Relaxed structures: ReSSe

Sheets with different numbers of (0001) layers were taken from layered ReSSe, stacked as in the bulk. Indices refer to the conventional cell of the ordered crystal (P-3m1). Each sheet stands free in vacuum, and its atoms and in-plane lattice relaxed.

A sheet of ReSSe (P-3m1), 1 layer, unstable to distortion according to a learned potential, relaxed in PBE+D3(BJ) (GPAW):
3
Lattice="3.0817 0 0 -1.5409 2.6688 0 0 0 16.3436" pbc="T T F"
Se 0 1.779 6.443
Re 0 0 8.348
S 0 1.779 9.902

A sheet of ReSSe (P-3m1), 2 layers, relaxed in PBE+D3(BJ) (GPAW):
6
Lattice="3.089 0 0 -1.5445 2.6752 0 0 0 22.6046" pbc="T T F"
Se 0 1.783 6.333
Re 0 0 8.23
S 0 1.783 9.775
S 1.545 0.892 12.829
Re 0 0 14.374
Se 1.545 0.892 16.272

A sheet of ReSSe (P-3m1), 3 layers, relaxed in PBE+D3(BJ) (GPAW):
9
Lattice="3.1161 0 0 -1.558 2.6986 0 0 0 28.8606" pbc="T T F"
Se 0 1.799 6.372
Re 0 0 8.254
S 0 1.799 9.782
S 1.558 0.9 12.751
Re 0 0 14.269
Se 1.558 0.9 16.132
Se 0 1.799 19.078
Re 0 0 20.951
S 0 1.799 22.47

A sheet of ReSSe (P-3m1), 4 layers, relaxed in PBE+D3(BJ) (GPAW):
12
Lattice="3.1094 0 0 -1.5547 2.6928 0 0 0 35.1216" pbc="T T F"
Se 0 1.795 6.297
Re 0 0 8.183
S 0 1.795 9.715
S 1.555 0.898 12.696
Re 0 0 14.217
Se 1.555 0.898 16.087
Se 0 1.795 19.034
Re 0 0 20.904
S 0 1.795 22.426
S 1.555 0.898 25.407
Re 0 0 26.939
Se 1.555 0.898 28.825
